Computed properties of AuInSi (I4mm)

This crystal was modelled from CuInSn (I4mm; itself made from In by substitution) by replacing Sn by Si, then replacing Cu by Au.

How was it computed?
We optimised the atoms and lattice with plane-wave rev-vdW-DF2 in VASP, keeping the symmetry.

Computing times, on virtual CPUs of a shared server
Method | k-points | One run
rev-vdW-DF2 (VASP) | 12×12×12 | 1.8 min on 1 CPU
r2SCAN+rVV10 (VASP) | 12×12×12 | 4.5 min on 2 CPUs
One run is the wall time to compute the 3-atom cell from scratch, at fixed geometry with those k-points, plus any analysis of its bands, orbitals and charges, which differs between methods.

A machine-learned potential finds that this structure, once disturbed, distorts and gains at least 109 meV per atom. The density of states is a broadened average over interpolated bands, and can be 20% or more from the value at the Fermi level itself. The Fermi velocity is from interpolated bands, which at times puts it 10 to 20% too low.

Where are the atoms?
The crystal is tetragonal (I4mm). Its primitive cell in JSON:
{"lattice_angstrom": [[0.0, -3.1861, 0.0], [-3.1861, 0.0, 0.0], [1.593, -1.593, -5.8969]], "species": ["Au", "In", "Si"], "fractional": [[0.0209, 0.9791, 0.9583], [0.3362, 0.6638, 0.3276], [0.6429, 0.3571, 0.7142]]}

What does the calculation predict?
Property | rev-vdW-DF2
Formation energy (eV/atom) | 0.190
Volume per atom (Å³) | 19.95
Density of states at E_F (states/eV per atom) | 0.46
Mean Fermi velocity (10⁵ m/s) | 9.5

It has no band gap in rev-vdW-DF2.

What is known of its stability?
In rev-vdW-DF2 it is unstable against its elements.